Tetragonal HfNi6Al from first principles

HfNi6Al was derived from TiNi6Al (P4/mmm) by replacing Ti by Hf.

Method
VASP relaxed the cell in PBE, with PBE PAW potentials (Al, Ni, Hf_pv), a 500 eV cutoff, Gaussian smearing of 0.1 eV. A copy was also relaxed with the machine-learned potential MACE-MPA-0.

Computing times, on virtual CPUs of a shared server
Method | k-points | One run
PBE (VASP) | 11×11×6 | 3.1 min on 1 CPU
r2SCAN (VASP) | 11×11×6 | 3.5 min on 4 CPUs
MACE-MPA-0 | n/a | under 1 s on 1 CPU
One run is the wall time to compute the 8-atom cell from scratch, at fixed geometry with those k-points, plus any analysis of its bands, orbitals and charges, which differs between methods.

The density of states is a broadened average over interpolated bands, and can be 20% or more from the value at the Fermi level itself. The orbitals' densities at the program's own Fermi level add up to more than the PBE density of states. Two such values in three are over 10% too low, and some by half. The properties listed below are for a state with no moment on Ni.

Structure
{"space_group": "P4/mmm (No. 123)", "abc_angstrom": [3.68, 3.68, 7.17], "angles": [90, 90, 90], "sites": [["Al", "1a", 0, 0, 0], ["Hf", "1b", 0, 0, 0.5], ["Ni", "1c", 0.5, 0.5, 0], ["Ni", "1d", 0.5, 0.5, 0.5], ["Ni", "4i", 0, 0.5, 0.237]]}

Properties
Method | Formation energy (eV/atom) | Volume per atom (Å³) | Bulk modulus (GPa) | Density of states at E_F (states/eV per atom)
PBE | −0.492 | 12.14 | n/a | 0.62
MACE-MPA-0 | −0.487 | 12.13 | 174 | n/a

It has no band gap in PBE, and the states at the Fermi level are mainly Ni d.

Stability
At 0 K, MACE-MPA-0 finds no imaginary vibration in a supercell of 32 atoms.